Relaxed structures: Ga2Al3BN6

In Ga2Al3BN6, one Ga atom in 8 (site 2 of 2) was replaced by Fe, Ge or Hg. All runs used one cell of 48 atoms, in which the atoms and the lattice relaxed.

Ga2Al3BN6 (R3), relaxed in r2SCAN:
{"group": "R3", "cell": {"a": 5.272, "c": 14.732}, "sites": [["Al", "9b", 0.002, 0.3445, 0.4993], ["B", "3a", 0, 0, 0], ["Ga", "3a", 0, 0, 0.3381], ["Ga", "3a", 0, 0, 0.6623], ["N", "3a", 0, 0, 0.1156], ["N", "3a", 0, 0, 0.4696], ["N", "3a", 0, 0, 0.7908], ["N", "9b", 0.0086, 0.2932, 0.962]]}

Fe substituting for Ga (site 2 of 2) in Ga2Al3BN6 (R3), 1 in 8, spin-polarized, relaxed in r2SCAN:
{"group": "R3", "cell": {"a": 10.558, "c": 14.715}, "sites": [["Al", "9b", 0.0008, 0.8285, 0.5013], ["Al", "9b", 0.0008, 0.3286, 0.5008], ["Al", "9b", 0.0042, 0.8389, 0.1673], ["Al", "9b", 0.1677, 0.1621, 0.8339], ["B", "3a", 0, 0, 0.9998], ["B", "9b", 0.0015, 0.5011, 0.9999], ["Fe", "3a", 0, 0, 0.6635], ["Ga", "3a", 0, 0, 0.338], ["Ga", "9b", 0, 0.5002, 0.6619], ["Ga", "9b", 0, 0.4995, 0.3377], ["N", "3a", 0, 0, 0.2092], ["N", "3a", 0, 0, 0.5308], ["N", "3a", 0, 0, 0.8842], ["N", "9b", 0.0002, 0.5, 0.5303], ["N", "9b", 0.0008, 0.5005, 0.8844], ["N", "9b", 0.0041, 0.8577, 0.0378], ["N", "9b", 0.0048, 0.358, 0.038], ["N", "9b", 0.0194, 0.8294, 0.3715], ["N", "9b", 0.1666, 0.3335, 0.5424], ["N", "9b", 0.1691, 0.6918, 0.3711]]}

Fe substituting for Ga (site 2 of 2) in Ga2Al3BN6 (R3), 1 in 8, spin-polarized, relaxed in PBEsol:
{"group": "R3", "cell": {"a": 10.562, "c": 14.702}, "sites": [["Al", "9b", 0.0006, 0.8282, 0.5018], ["Al", "9b", 0.0006, 0.3283, 0.5007], ["Al", "9b", 0.0044, 0.839, 0.1672], ["Al", "9b", 0.1671, 0.1614, 0.8336], ["B", "3a", 0, 0, 0.9992], ["B", "9b", 0.0016, 0.5009, 0.9993], ["Fe", "3a", 0, 0, 0.664], ["Ga", "3a", 0, 0, 0.3386], ["Ga", "9b", 0.0001, 0.5005, 0.6617], ["Ga", "9b", 0.0003, 0.4995, 0.3381], ["N", "3a", 0, 0, 0.2096], ["N", "3a", 0, 0, 0.5317], ["N", "3a", 0, 0, 0.8854], ["N", "9b", 0.0003, 0.5001, 0.5298], ["N", "9b", 0.001, 0.5005, 0.8854], ["N", "9b", 0.0042, 0.8584, 0.0375], ["N", "9b", 0.0052, 0.3588, 0.0377], ["N", "9b", 0.0199, 0.8291, 0.3714], ["N", "9b", 0.1668, 0.3338, 0.5427], ["N", "9b", 0.1701, 0.6928, 0.3703]]}

Ge substituting for Ga (site 2 of 2) in Ga2Al3BN6 (R3), 1 in 8, relaxed in r2SCAN:
{"group": "R3", "cell": {"a": 10.592, "c": 14.722}, "sites": [["Al", "9b", 0.0009, 0.329, 0.5006], ["Al", "9b", 0.001, 0.8282, 0.5014], ["Al", "9b", 0.0042, 0.839, 0.167], ["Al", "9b", 0.168, 0.1628, 0.8338], ["B", "3a", 0, 0, 0.0001], ["B", "9b", 0.0034, 0.5025, 0.9993], ["Ga", "3a", 0, 0, 0.3376], ["Ga", "9b", 0.1668, 0.833, 0.9954], ["Ga", "9b", 0.1678, 0.3368, 0.6706], ["Ge", "3a", 0, 0, 0.6676], ["N", "3a", 0, 0, 0.2087], ["N", "3a", 0, 0, 0.5355], ["N", "3a", 0, 0, 0.8838], ["N", "9b", 0.0009, 0.5005, 0.884], ["N", "9b", 0.0044, 0.3581, 0.0378], ["N", "9b", 0.0053, 0.8591, 0.0376], ["N", "9b", 0.0193, 0.8301, 0.3717], ["N", "9b", 0.162, 0.6907, 0.3706], ["N", "9b", 0.1664, 0.3336, 0.542], ["N", "9b", 0.1667, 0.3336, 0.8637]]}

Ge substituting for Ga (site 2 of 2) in Ga2Al3BN6 (R3), 1 in 8, relaxed in PBEsol:
{"group": "R3", "cell": {"a": 10.594, "c": 14.73}, "sites": [["Al", "9b", 0.0008, 0.3285, 0.5006], ["Al", "9b", 0.0009, 0.8278, 0.5008], ["Al", "9b", 0.0046, 0.8391, 0.167], ["Al", "9b", 0.1678, 0.1625, 0.8342], ["B", "3a", 0, 0, 0.9997], ["B", "9b", 0.0028, 0.5018, 0.9989], ["Ga", "3a", 0, 0, 0.3382], ["Ga", "9b", 0.1667, 0.833, 0.9952], ["Ga", "9b", 0.1676, 0.3363, 0.6712], ["Ge", "3a", 0, 0, 0.6662], ["N", "3a", 0, 0, 0.2092], ["N", "3a", 0, 0, 0.5338], ["N", "3a", 0, 0, 0.885], ["N", "9b", 0.0006, 0.5003, 0.8852], ["N", "9b", 0.0048, 0.3589, 0.0376], ["N", "9b", 0.0054, 0.8597, 0.0374], ["N", "9b", 0.0202, 0.8292, 0.3712], ["N", "9b", 0.1642, 0.6915, 0.3708], ["N", "9b", 0.1664, 0.3334, 0.5426], ["N", "9b", 0.1666, 0.3336, 0.8634]]}

Hg substituting for Ga (site 2 of 2) in Ga2Al3BN6 (R3), 1 in 8, spin-polarized, relaxed in r2SCAN:
{"group": "R3", "cell": {"a": 10.605, "c": 14.825}, "sites": [["Al", "9b", 0.0008, 0.3277, 0.5011], ["Al", "9b", 0.0012, 0.8282, 0.4984], ["Al", "9b", 0.0037, 0.8386, 0.1677], ["Al", "9b", 0.1694, 0.6723, 0.5026], ["B", "3a", 0, 0, 0.0012], ["B", "9b", 0.0045, 0.5053, 0.9997], ["Ga", "3a", 0, 0, 0.3381], ["Ga", "9b", 0.0008, 0.4989, 0.6619], ["Ga", "9b", 0.1674, 0.3359, 0.6711], ["Hg", "3a", 0, 0, 0.6625], ["N", "3a", 0, 0, 0.2092], ["N", "3a", 0, 0, 0.514], ["N", "3a", 0, 0, 0.884], ["N", "9b", 0.0016, 0.5005, 0.2101], ["N", "9b", 0.0044, 0.3589, 0.0385], ["N", "9b", 0.0051, 0.8594, 0.0382], ["N", "9b", 0.0173, 0.8287, 0.3692], ["N", "9b", 0.1488, 0.6915, 0.3767], ["N", "9b", 0.1654, 0.3336, 0.8646], ["N", "9b", 0.1657, 0.8322, 0.2172]]}

Hg substituting for Ga (site 2 of 2) in Ga2Al3BN6 (R3), 1 in 8, spin-polarized, relaxed in PBEsol:
{"group": "R3", "cell": {"a": 10.618, "c": 14.788}, "sites": [["Al", "9b", 0.0005, 0.3274, 0.5011], ["Al", "9b", 0.001, 0.8274, 0.4989], ["Al", "9b", 0.0039, 0.8389, 0.1675], ["Al", "9b", 0.1691, 0.1634, 0.8356], ["B", "3a", 0, 0, 0.0001], ["B", "9b", 0.0047, 0.5053, 0.9992], ["Ga", "3a", 0, 0, 0.3389], ["Ga", "9b", 0.0006, 0.4989, 0.6618], ["Ga", "9b", 0.1674, 0.3358, 0.6716], ["Hg", "3a", 0, 0, 0.6642], ["N", "3a", 0, 0, 0.2096], ["N", "3a", 0, 0, 0.5146], ["N", "3a", 0, 0, 0.8852], ["N", "9b", 0.0003, 0.5012, 0.885], ["N", "9b", 0.0011, 0.5002, 0.2102], ["N", "9b", 0.0047, 0.3598, 0.0381], ["N", "9b", 0.0055, 0.8602, 0.0377], ["N", "9b", 0.0176, 0.8288, 0.3693], ["N", "9b", 0.1495, 0.692, 0.3757], ["N", "9b", 0.1654, 0.3336, 0.8641]]}
